Relaxed structures: Ga2Al2P3As

One point defect at a time was put into Ga2Al2P3As: Al-on-As antisite; P-on-As antisite. The perfect cell has 32 atoms. Its lattice was held, and the atoms relaxed.

Ga2Al2P3As (Cmm2), relaxed in r2SCAN:
{"group": "Cmm2", "cell": {"a": 7.804, "b": 7.805, "c": 5.513}, "sites": [["Al", "4e", 0, 0.2454, 0.5041], ["As", "2b", 0, 0.5, 0.2513], ["Ga", "4d", 0.2464, 0, 0.9959], ["P", "2a", 0, 0, 0.2493], ["P", "4c", 0.25, 0.25, 0.7496]]}

A neutral Al-on-As antisite in Ga2Al2P3As (Cmm2), 32-atom cell, spin-polarized, relaxed in r2SCAN:
{"group": "Fmm2", "cell": {"a": 15.608, "b": 15.61, "c": 11.027}, "sites": [["Al", "4a", 0, 0, 0.1327], ["Al", "8c", 0, 0.1265, 0.4964], ["Al", "8c", 0, 0.134, 0.9918], ["Al", "16e", 0.2494, 0.1226, 0.4993], ["As", "4a", 0, 0, 0.6238], ["As", "8b", 0.25, 0.25, 0.1246], ["Ga", "8d", 0.1247, 0, 0.7521], ["Ga", "8d", 0.1317, 0, 0.2493], ["Ga", "16e", 0.124, 0.2494, 0.2526], ["P", "8c", 0, 0.2484, 0.627], ["P", "8d", 0.2456, 0, 0.6257], ["P", "16e", 0.1259, 0.1251, 0.3756], ["P", "16e", 0.126, 0.1249, 0.8749]]}

A neutral Al-on-As antisite in Ga2Al2P3As (Cmm2), 32-atom cell, spin-polarized, relaxed in PBEsol (doubtful):
{"group": "Fmm2", "cell": {"a": 15.581, "b": 15.583, "c": 11.009}, "sites": [["Al", "4a", 0, 0, 0.3683], ["Al", "8d", 0.1286, 0, 0.0017], ["Al", "8d", 0.1292, 0, 0.5123], ["Al", "16e", 0.1223, 0.2492, 0.5003], ["As", "4a", 0, 0, 0.8767], ["As", "8b", 0.25, 0.25, 0.3756], ["Ga", "8c", 0, 0.1262, 0.7496], ["Ga", "8c", 0, 0.1284, 0.2443], ["Ga", "16e", 0.2484, 0.1237, 0.2482], ["P", "8c", 0, 0.2495, 0.8729], ["P", "8d", 0.2474, 0, 0.3738], ["P", "16e", 0.1253, 0.1266, 0.6282], ["P", "16e", 0.1258, 0.1261, 0.122]]}

A neutral P-on-As antisite in Ga2Al2P3As (Cmm2), 32-atom cell, relaxed in r2SCAN:
{"group": "Fmm2", "cell": {"a": 15.608, "b": 15.61, "c": 11.027}, "sites": [["Al", "8c", 0, 0.1241, 0.001], ["Al", "8c", 0, 0.1278, 0.4979], ["Al", "16e", 0.2498, 0.1225, 0.4974], ["As", "4a", 0, 0, 0.6243], ["As", "8b", 0.25, 0.25, 0.1244], ["Ga", "8d", 0.1239, 0, 0.249], ["Ga", "8d", 0.1273, 0, 0.7521], ["Ga", "16e", 0.1229, 0.2498, 0.7525], ["P", "4a", 0, 0, 0.1248], ["P", "8c", 0, 0.249, 0.1252], ["P", "8d", 0.2491, 0, 0.1252], ["P", "16e", 0.1245, 0.1245, 0.3743], ["P", "16e", 0.1245, 0.1246, 0.8761]]}

A neutral P-on-As antisite in Ga2Al2P3As (Cmm2), 32-atom cell, relaxed in PBEsol:
{"group": "Fmm2", "cell": {"a": 15.581, "b": 15.583, "c": 11.009}, "sites": [["Al", "8d", 0.1241, 0, 0.4989], ["Al", "8d", 0.128, 0, 0.0022], ["Al", "16e", 0.1223, 0.2498, 0.0027], ["As", "4a", 0, 0, 0.8756], ["As", "8b", 0.25, 0.25, 0.3755], ["Ga", "8c", 0, 0.1238, 0.2511], ["Ga", "8c", 0, 0.1274, 0.7478], ["Ga", "16e", 0.2498, 0.1228, 0.7474], ["P", "4a", 0, 0, 0.375], ["P", "8c", 0, 0.2491, 0.3744], ["P", "8d", 0.249, 0, 0.3745], ["P", "16e", 0.1245, 0.1245, 0.126], ["P", "16e", 0.1246, 0.1245, 0.6241]]}
